Relaxed structures: CuSe

One point defect at a time was put into CuSe: Se vacancy; Se interstitial. The perfect cell has 32 atoms. Its lattice was held, and the atoms relaxed.

A neutral Se vacancy in CuSe (P4/nmm), 32-atom cell, relaxed in PBE+D3(BJ) (GPAW):
{"group": "I4mm", "cell": {"a": 10.512, "c": 10.473}, "sites": [["Cu", "8c", 0.1258, 0.1258, 0.8789], ["Cu", "8c", 0.1296, 0.1296, 0.3644], ["Cu", "16e", 0.1236, 0.3755, 0.8763], ["Se", "2a", 0, 0, 0.0271], ["Se", "4b", 0, 0.5, 0.0276], ["Se", "8c", 0.2439, 0.2439, 0.5255], ["Se", "8d", 0, 0.2483, 0.7271], ["Se", "8d", 0, 0.2516, 0.2248]]}

A neutral Se interstitial in CuSe (P4/nmm), 32-atom cell, relaxed in PBE+D3(BJ) (GPAW):
33
Lattice="7.433 0 5.2366 0 7.433 5.2366 -7.433 0 5.2366" pbc="T T T"
Cu 2.148 0.011 1.552
Se 0.097 1.816 1.559
Se -3.776 0.949 3.844
Cu -1.828 1.802 5.215
Cu -3.638 3.714 5.212
Cu -1.759 5.575 5.25
Cu 0.045 3.685 5.253
Cu 1.857 1.866 5.368
Se 3.823 1.985 6.72
Se 3.773 5.6 6.748
Se -3.607 5.499 6.834
Se 0.088 5.567 6.814
Se -3.619 1.86 6.862
Se -0.037 1.873 6.855
Se -1.522 7.205 8.74
Se -5.553 3.556 8.907
Se -1.794 3.658 8.906
Se 5.668 3.741 8.907
Se 1.882 3.807 8.879
Se 1.911 7.397 9.168
Cu -3.673 3.834 10.338
Cu 0.11 0.007 10.372
Cu -1.736 1.806 10.438
Cu -5.516 5.522 10.377
Cu -1.855 5.592 10.439
Cu 1.903 1.98 10.465
Cu 0.036 3.694 10.454
Cu 1.899 5.479 10.605
Cu -0.026 7.411 10.601
Cu 3.836 7.395 10.598
Se -0.028 5.498 12.093
Se 1.611 7.005 13.787
Se -1.87 7.406 14.143
